Monoclinic Pd6Ag3AuSn2 from first principles

Pd6Ag3AuSn2 was derived from Pd3Ag2Sn (Cmmm) by replacing 25% of the Ag by Au in an ordered pattern.

How was it computed?
Structure relaxed by r2SCAN in a DFT program. Relaxed separately: PBEsol and the machine-learned potential MACE-MPA-0.

Computing times, on virtual CPUs of a shared AMD EPYC server
Method | k-points | One run
r2SCAN | 6×6×5 | 3.3 min on 1 CPU
PBEsol | 6×6×5 | 1.9 min on 1 CPU
MACE-MPA-0 | n/a | under 1 s on 1 CPU
PBEsol+DMFT (w2dynamics) | 6×6×6 | not given
One run is the wall time to compute the 12-atom cell from scratch, at fixed geometry with those k-points, plus any analysis of its bands, orbitals and charges, which differs between methods. DMFT's k-points and times are for primitive cells, which can have fewer atoms, and one run covers its bands and all the iterations of its loop.

The density of states is a broadened average over interpolated bands, and can be 20% or more from the value at the Fermi level itself.

Where are the atoms?
The crystal is monoclinic, Cm (No. 8), with a = 8.538 Å, b = 7.484 Å, c = 6.568 Å, β = 108.9°. Its sites are Pd 4b (0.250, 0.246, 0.000), 4b (0.421, 0.252, 0.682), 4b (0.079, 0.251, 0.318); Au 2a (0.836, 0, 0.345); Ag 2a (0.337, 0, 0.348), 2a (0.164, 0, 0.652), 2a (0.663, 0, 0.655); Sn 2a (0.999, 0, 0.002), 2a (0.500, 0, 0.998).

What is known of its stability?
At 0 K, r2SCAN finds no imaginary vibration at the zone centre. Its r2SCAN energy of mixing from Pd3Ag2Sn and Pd3Au2Sn in the Cmmm structure is −4 meV/atom.

What does the calculation predict?
Formation energy (eV/atom): r2SCAN gives −0.306, PBEsol gives −0.322, MACE-MPA-0 gives −0.300
Volume per atom (Å³): r2SCAN gives 16.54, PBEsol gives 16.09, MACE-MPA-0 gives 17.01
Bulk modulus (GPa): PBEsol gives 157, MACE-MPA-0 gives 118
Density of states within 0.4 eV of E_F (states/eV per atom): r2SCAN gives 0.29, PBEsol gives 0.31
Shear modulus (GPa): PBEsol gives 49, MACE-MPA-0 gives 36
Debye temperature from elasticity (K): PBEsol gives 269, MACE-MPA-0 gives 233

It has no band gap in r2SCAN. Dynamical mean-field theory (PBEsol+DMFT in w2dynamics; U = 5.1 eV and J = 0.7 eV on Pd d) describes the paramagnet at 600 K. Such results depend on U and J. The paramagnet is a Fermi liquid. It has a mass enhancement of 1.0 and no large unscreened d moment.